Relaxed structures: MgAl2O4

In MgAl2O4, one Mg atom in 4 was replaced by Cr, As or Pd. All runs used one cell of 28 atoms, in which the atoms and the lattice relaxed.

Cr substituting for Mg in MgAl2O4 (I41/amd), 1 in 4, spin-polarized, relaxed in r2SCAN (VASP):
{"group": "P-4m2", "cell": {"a": 5.712, "c": 8.172}, "sites": [["Al", "4j", 0, 0.2483, 0.3731], ["Al", "4k", 0.2491, 0.5, 0.1226], ["Cr", "1c", 0.5, 0.5, 0.5], ["Mg", "1a", 0, 0, 0], ["Mg", "2g", 0, 0.5, 0.7493], ["O", "4j", 0, 0.2237, 0.6099], ["O", "4j", 0, 0.2754, 0.1376], ["O", "4k", 0.2191, 0.5, 0.3544], ["O", "4k", 0.2764, 0.5, 0.8895]]}

Cr substituting for Mg in MgAl2O4 (I41/amd), 1 in 4, spin-polarized, relaxed in PBEsol (VASP):
{"group": "P-4m2", "cell": {"a": 5.728, "c": 8.182}, "sites": [["Al", "4j", 0, 0.2483, 0.3738], ["Al", "4k", 0.2494, 0.5, 0.123], ["Cr", "1c", 0.5, 0.5, 0.5], ["Mg", "1a", 0, 0, 0], ["Mg", "2g", 0, 0.5, 0.7488], ["O", "4j", 0, 0.2235, 0.6101], ["O", "4j", 0, 0.2756, 0.1381], ["O", "4k", 0.2203, 0.5, 0.3562], ["O", "4k", 0.2762, 0.5, 0.8893]]}

As substituting for Mg in MgAl2O4 (I41/amd), 1 in 4, spin-polarized, relaxed in r2SCAN (VASP):
28
Lattice="0 4.0902 -4.0902 0.0109 4.0755 4.0755 8.1877 0.0111 0.0111" pbc="T T T"
O 7.355 4.955 -3.216
Al 1.021 5.102 -3.069
Al 7.198 3.107 -3.008
O 2.96 5.216 -2.955
O 5.227 2.957 -2.926
As 5.874 6.401 -1.77
O 2.953 7.021 -1.151
O 5.227 1.155 -1.124
O 7.046 2.969 -1.113
O 1.135 5.212 -1.135
Al 7.198 1.074 -0.974
Al 5.096 3.038 -1.043
Al 3.01 5.079 -1.022
Al 1.072 7.15 -1.021
O 3.146 3.167 -0.914
O 4.922 4.909 -0.861
O 7.401 7.303 -0.869
Mg 8.175 4.102 0.021
Mg 4.125 8.147 -0.024
O 4.922 3.22 0.828
O 3.16 4.993 0.911
O 0.954 7.241 0.907
Al 3.01 3.059 0.998
O 1.135 2.946 1.131
Al 5.086 5.134 1.053
O 7.035 5.23 1.149
Mg 2.05 6.117 2.036
O 0.954 4.988 3.159

As substituting for Mg in MgAl2O4 (I41/amd), 1 in 4, spin-polarized, relaxed in PBEsol (VASP):
28
Lattice="0 4.1032 -4.1032 0.0146 4.0865 4.0865 8.2091 0.0149 0.0149" pbc="T T T"
O 0.943 3.179 -3.176
O 7.362 4.982 -3.215
Al 1.022 5.121 -3.076
Al 7.214 3.12 -3.013
O 2.969 5.232 -2.965
O 5.241 2.967 -2.936
As 5.892 6.425 -1.772
O 2.965 7.043 -1.154
O 5.241 1.158 -1.127
O 7.064 2.981 -1.113
O 1.139 5.23 -1.137
Al 7.214 1.081 -0.974
Al 5.11 3.047 -1.047
Al 3.022 5.096 -1.026
Al 1.079 7.174 -1.023
O 0.943 0.918 -0.915
O 3.157 3.177 -0.917
O 4.943 4.924 -0.867
O 7.423 7.329 -0.869
Mg 8.197 4.117 0.022
Mg 4.142 8.171 -0.026
O 4.943 3.227 0.829
O 3.174 5.008 0.914
Al 3.022 3.068 1.002
O 1.139 2.957 1.135
Al 5.105 5.149 1.055
O 7.058 5.248 1.154
Mg 2.057 6.136 2.042

Pd substituting for Mg in MgAl2O4 (I41/amd), 1 in 4, spin-polarized, relaxed in r2SCAN (VASP):
{"group": "P-4m2", "cell": {"a": 5.787, "c": 8.067}, "sites": [["Al", "4j", 0, 0.2464, 0.3727], ["Al", "4k", 0.2486, 0.5, 0.1219], ["Mg", "1a", 0, 0, 0], ["Mg", "2g", 0, 0.5, 0.7484], ["O", "4j", 0, 0.2208, 0.6121], ["O", "4j", 0, 0.2775, 0.1341], ["O", "4k", 0.206, 0.5, 0.3554], ["O", "4k", 0.2794, 0.5, 0.8867], ["Pd", "1c", 0.5, 0.5, 0.5]]}

Pd substituting for Mg in MgAl2O4 (I41/amd), 1 in 4, spin-polarized, relaxed in PBEsol (VASP):
{"group": "P-4m2", "cell": {"a": 5.782, "c": 8.14}, "sites": [["Al", "4j", 0, 0.2462, 0.3729], ["Al", "4k", 0.2487, 0.5, 0.1217], ["Mg", "1a", 0, 0, 0], ["Mg", "2g", 0, 0.5, 0.7479], ["O", "4j", 0, 0.2216, 0.6113], ["O", "4j", 0, 0.2765, 0.1351], ["O", "4k", 0.2084, 0.5, 0.3543], ["O", "4k", 0.2783, 0.5, 0.8876], ["Pd", "1c", 0.5, 0.5, 0.5]]}
